Relaxed structures: ZrTaC2

In ZrTaC2, every Ta atom was replaced by Ti, V or Nb. Each began in the structure of ZrTaC2, and the atoms and the lattice relaxed within its symmetry.

ZrTaC2 (R-3m), relaxed in PBEsol (VASP):
{"group": "R-3m", "cell": {"a": 3.211, "c": 15.811}, "sites": [["C", "6c", 0, 0, 0.2546], ["Ta", "3a", 0, 0, 0], ["Zr", "3b", 0, 0, 0.5]]}

ZrTiC2 (R-3m), relaxed in PBEsol (VASP):
{"group": "R-3m", "cell": {"a": 3.184, "c": 15.503}, "sites": [["C", "6c", 0, 0, 0.2555], ["Ti", "3a", 0, 0, 0], ["Zr", "3b", 0, 0, 0.5]]}

ZrVC2 (R-3m), relaxed in PBEsol (VASP):
{"group": "R-3m", "cell": {"a": 3.115, "c": 15.21}, "sites": [["C", "6c", 0, 0, 0.2591], ["V", "3a", 0, 0, 0], ["Zr", "3b", 0, 0, 0.5]]}

ZrNbC2 (R-3m), relaxed in PBEsol (VASP):
{"group": "R-3m", "cell": {"a": 3.214, "c": 15.819}, "sites": [["C", "6c", 0, 0, 0.254], ["Nb", "3a", 0, 0, 0], ["Zr", "3b", 0, 0, 0.5]]}

ZrVC2 (R-3m), held on the lattice of ZrTaC2, relaxed in PBEsol (VASP):
{"group": "R-3m", "cell": {"a": 3.211, "c": 15.811}, "sites": [["C", "6c", 0, 0, 0.2584], ["V", "3a", 0, 0, 0], ["Zr", "3b", 0, 0, 0.5]]}
